Relaxed structures: CaH2F4

Films of CaH2F4 with (010) faces were cut to different thicknesses. Each has the bulk's composition, and bare surfaces. The in-plane lattice was held at the bulk's, and all atoms relaxed.

The (010) surface of CaH2F4 (Fddd), 5.0 Å film, relaxed in HSE06 (VASP):
14
Lattice="5.5781 0 0 -2.7891 5.3672 0 0 0 16.9006" pbc="T T F"
F 1.699 1.201 6.496
F 1.09 4.166 6.496
H 2.597 1.275 6.964
H 0.192 4.093 6.964
Ca 0 0 7.48
F 3.74 1.345 7.637
F -0.951 4.022 7.637
F 0.443 1.338 9.263
F 2.346 4.029 9.263
Ca -1.395 2.684 9.42
H 1.587 1.409 9.936
H 1.202 3.958 9.936
F 2.484 1.482 10.404
F 0.305 3.885 10.404

The (010) surface of CaH2F4 (Fddd), 5.0 Å film, relaxed in PBEsol (GPAW):
14
Lattice="5.5592 0 0 -2.7796 5.2859 0 0 0 16.9006" pbc="T T F"
F 1.684 1.177 6.5
F 1.095 4.109 6.5
H 2.599 1.247 6.995
H 0.181 4.038 6.995
Ca 0 0 7.464
F 3.721 1.326 7.656
F -0.942 3.96 7.656
F 0.448 1.317 9.245
F 2.332 3.969 9.245
Ca -1.39 2.643 9.437
H 1.571 1.395 9.905
H 1.209 3.89 9.905
F 2.485 1.466 10.401
F 0.295 3.82 10.401

The (010) surface of CaH2F4 (Fddd), 5.0 Å film, relaxed in r2SCAN (VASP):
14
Lattice="5.5557 0 0 -2.7778 5.242 0 0 0 16.9006" pbc="T T F"
F 1.7 1.177 6.454
F 1.078 4.065 6.454
H 2.577 1.242 6.968
H 0.201 4 6.968
Ca 0 0 7.439
F 3.697 1.301 7.68
F -0.92 3.941 7.68
F 0.469 1.32 9.22
F 2.308 3.922 9.22
Ca -1.389 2.621 9.462
H 1.59 1.379 9.933
H 1.188 3.863 9.933
F 2.467 1.444 10.446
F 0.311 3.798 10.446

The (010) surface of CaH2F4 (Fddd), 7.5 Å film, relaxed in HSE06 (VASP):
21
Lattice="5.5781 0 0 -2.7891 5.3672 0 0 0 19.4161" pbc="T T F"
F 1.783 1.177 6.508
F 1.006 4.19 6.508
H 2.666 1.261 7.051
H 0.123 4.106 7.051
Ca 0 0 7.333
F 3.744 1.337 7.742
F -0.955 4.03 7.742
F 0.45 1.385 9.096
F 2.339 3.982 9.096
H 1.395 1.381 9.708
Ca -1.395 2.684 9.708
H 1.395 3.986 9.708
F 2.339 1.385 10.32
F 0.45 3.982 10.32
F 4.624 1.337 11.674
F -1.834 4.03 11.674
Ca 2.789 0 12.083
H 0.123 1.261 12.365
H 2.666 4.106 12.365
F 1.006 1.177 12.909
F 1.783 4.19 12.909

The (010) surface of CaH2F4 (Fddd), 7.5 Å film, relaxed in PBEsol (GPAW):
21
Lattice="5.5592 0 0 -2.7796 5.2859 0 0 0 19.4161" pbc="T T F"
F 1.765 1.148 6.507
F 1.014 4.138 6.507
H 2.661 1.229 7.083
H 0.119 4.057 7.083
Ca 0 0 7.332
F 3.718 1.312 7.775
F -0.939 3.974 7.775
F 0.443 1.374 9.078
F 2.336 3.912 9.078
H 1.39 1.367 9.708
Ca -1.39 2.643 9.708
H 1.39 3.919 9.708
F 2.336 1.374 10.338
F 0.443 3.912 10.338
F 4.621 1.312 11.642
F -1.841 3.974 11.642
Ca 2.78 0 12.085
H 0.119 1.229 12.334
H 2.661 4.057 12.334
F 1.014 1.148 12.909
F 1.765 4.138 12.909

The (010) surface of CaH2F4 (Fddd), 7.5 Å film, relaxed in r2SCAN (VASP):
21
Lattice="5.5557 0 0 -2.7778 5.242 0 0 0 19.4161" pbc="T T F"
F 1.784 1.157 6.467
F 0.993 4.085 6.467
H 2.643 1.227 7.052
H 0.135 4.015 7.052
Ca 0 0 7.304
F 3.706 1.288 7.781
F -0.928 3.954 7.781
F 0.469 1.374 9.051
F 2.308 3.868 9.051
H 1.389 1.364 9.708
Ca -1.389 2.621 9.708
H 1.389 3.878 9.708
F 2.308 1.374 10.366
F 0.469 3.868 10.366
F 4.628 1.288 11.635
F -1.85 3.954 11.635
Ca 2.778 0 12.112
H 0.135 1.227 12.364
H 2.643 4.015 12.364
F 0.993 1.157 12.949
F 1.784 4.085 12.949

The (010) surface of CaH2F4 (Fddd), 10.1 Å film, relaxed in HSE06 (VASP):
28
Lattice="5.5781 0 0 -2.7891 5.3672 0 0 0 21.9317" pbc="T T F"
F 1.768 1.17 6.456
F 1.021 4.197 6.456
H 2.638 1.257 6.995
H 0.151 4.11 6.995
Ca 0 0 7.352
F 3.733 1.336 7.707
F -0.944 4.031 7.707
F 0.483 1.394 9.085
F 2.306 3.974 9.085
Ca -1.395 2.684 9.58
H 1.454 1.375 9.768
H 1.336 3.993 9.768
F 2.345 1.378 10.381
F 0.444 3.99 10.381
F 4.628 1.306 11.551
F -1.838 4.061 11.551
H -0.059 1.309 12.163
H 2.848 4.058 12.163
Ca 2.789 0 12.351
F 0.911 1.29 12.847
F 1.878 4.077 12.847
F 3.239 1.348 14.224
F -0.45 4.019 14.224
Ca 1.395 2.684 14.58
H 4.335 1.426 14.937
H -1.546 3.941 14.937
F -0.373 1.513 15.475
F 3.162 3.854 15.475

The (010) surface of CaH2F4 (Fddd), 10.1 Å film, relaxed in PBEsol (GPAW):
28
Lattice="5.5592 0 0 -2.7796 5.2859 0 0 0 21.9317" pbc="T T F"
F 1.75 1.148 6.483
F 1.03 4.137 6.483
H 2.641 1.23 7.046
H 0.139 4.056 7.046
Ca 0 0 7.354
F 3.715 1.314 7.742
F -0.935 3.972 7.742
F 0.469 1.376 9.086
F 2.31 3.91 9.086
Ca -1.39 2.643 9.611
H 1.433 1.362 9.765
H 1.346 3.924 9.765
F 2.344 1.37 10.394
F 0.436 3.915 10.394
F 4.605 1.272 11.538
F -1.825 4.013 11.538
H -0.043 1.281 12.166
H 2.823 4.005 12.166
Ca 2.78 0 12.321
F 0.921 1.267 12.845
F 1.859 4.019 12.845
F 3.234 1.329 14.189
F -0.455 3.957 14.189
Ca 1.39 2.643 14.577
H 4.308 1.413 14.886
H -1.529 3.873 14.886
F -0.36 1.494 15.449
F 3.139 3.791 15.449

The (010) surface of CaH2F4 (Fddd), 10.1 Å film, relaxed in r2SCAN (VASP):
28
Lattice="5.5557 0 0 -2.7778 5.242 0 0 0 21.9317" pbc="T T F"
F 1.767 1.155 6.431
F 1.01 4.087 6.431
H 2.62 1.225 7.006
H 0.158 4.017 7.006
Ca 0 0 7.321
F 3.699 1.287 7.746
F -0.921 3.955 7.746
F 0.5 1.378 9.051
F 2.278 3.864 9.051
Ca -1.389 2.621 9.606
H 1.437 1.361 9.764
H 1.341 3.881 9.764
F 2.317 1.372 10.419
F 0.46 3.87 10.419
F 4.627 1.249 11.513
F -1.849 3.993 11.513
H -0.048 1.26 12.167
H 2.826 3.982 12.167
Ca 2.778 0 12.326
F 0.889 1.243 12.881
F 1.889 3.999 12.881
F 3.245 1.334 14.186
F -0.467 3.908 14.186
Ca 1.389 2.621 14.61
H 4.325 1.396 14.926
H -1.547 3.846 14.926
F -0.379 1.466 15.501
F 3.156 3.776 15.501

The (010) surface of CaH2F4 (Fddd), 12.6 Å film, relaxed in HSE06 (VASP):
35
Lattice="5.5781 0 0 -2.7891 5.3672 0 0 0 24.4472" pbc="T T F"
F 1.777 1.171 6.456
F 1.012 4.197 6.456
H 2.648 1.257 6.998
H 0.141 4.11 6.998
Ca 0 0 7.328
F 3.738 1.336 7.707
F -0.949 4.031 7.707
F 0.484 1.397 9.062
F 2.305 3.97 9.062
Ca -1.395 2.684 9.607
H 1.431 1.381 9.73
H 1.358 3.986 9.73
F 2.339 1.384 10.355
F 0.45 3.983 10.355
F 4.665 1.299 11.548
F -1.876 4.068 11.548
Ca 2.789 0 12.224
H 0 1.315 12.224
H 2.789 4.052 12.224
F 0.913 1.299 12.899
F 1.876 4.068 12.899
F 3.239 1.384 14.092
F -0.45 3.983 14.092
H 4.147 1.381 14.717
H -1.358 3.986 14.717
Ca 1.395 2.684 14.84
F -0.484 1.397 15.385
F 3.273 3.97 15.385
F 1.84 1.336 16.74
F 0.949 4.031 16.74
Ca 0 0 17.119
H 2.93 1.257 17.449
H -0.141 4.11 17.449
F 3.801 1.171 17.992
F -1.012 4.197 17.992

The (010) surface of CaH2F4 (Fddd), 12.6 Å film, relaxed in PBEsol (GPAW):
35
Lattice="5.5592 0 0 -2.7796 5.2859 0 0 0 24.4472" pbc="T T F"
F 1.757 1.145 6.47
F 1.022 4.141 6.47
H 2.647 1.228 7.04
H 0.133 4.058 7.04
Ca 0 0 7.332
F 3.716 1.313 7.74
F -0.936 3.973 7.74
F 0.471 1.382 9.061
F 2.309 3.904 9.061
Ca -1.39 2.643 9.629
H 1.417 1.368 9.737
H 1.363 3.918 9.737
F 2.335 1.377 10.379
F 0.445 3.909 10.379
F 4.642 1.267 11.535
F -1.863 4.019 11.535
Ca 2.78 0 12.224
H 0 1.284 12.224
H 2.78 4.002 12.224
F 0.917 1.267 12.912
F 1.863 4.019 12.912
F 3.224 1.377 14.069
F -0.445 3.909 14.069
H 4.142 1.368 14.711
H -1.363 3.918 14.711
Ca 1.39 2.643 14.819
F -0.471 1.382 15.386
F 3.251 3.904 15.386
F 1.844 1.313 16.708
F 0.936 3.973 16.708
Ca 0 0 17.115
H 2.913 1.228 17.407
H -0.133 4.058 17.407
F 3.802 1.145 17.977
F -1.022 4.141 17.977

The (010) surface of CaH2F4 (Fddd), 12.6 Å film, relaxed in r2SCAN (VASP):
35
Lattice="5.5557 0 0 -2.7778 5.242 0 0 0 24.4472" pbc="T T F"
F 1.776 1.154 6.423
F 1.002 4.088 6.423
H 2.627 1.224 7.004
H 0.15 4.017 7.004
Ca 0 0 7.296
F 3.702 1.286 7.743
F -0.924 3.956 7.743
F 0.498 1.382 9.025
F 2.279 3.86 9.025
Ca -1.389 2.621 9.621
H 1.419 1.367 9.726
H 1.359 3.875 9.726
F 2.312 1.378 10.39
F 0.466 3.864 10.39
F 4.661 1.248 11.516
F -1.884 3.994 11.516
Ca 2.778 0 12.224
H 0 1.266 12.224
H 2.778 3.976 12.224
F 0.894 1.248 12.931
F 1.884 3.994 12.931
F 3.244 1.378 14.057
F -0.466 3.864 14.057
H 4.136 1.367 14.721
H -1.359 3.875 14.721
Ca 1.389 2.621 14.826
F -0.498 1.382 15.422
F 3.276 3.86 15.422
F 1.854 1.286 16.705
F 0.924 3.956 16.705
Ca 0 0 17.151
H 2.928 1.224 17.444
H -0.15 4.017 17.444
F 3.78 1.154 18.024
F -1.002 4.088 18.024
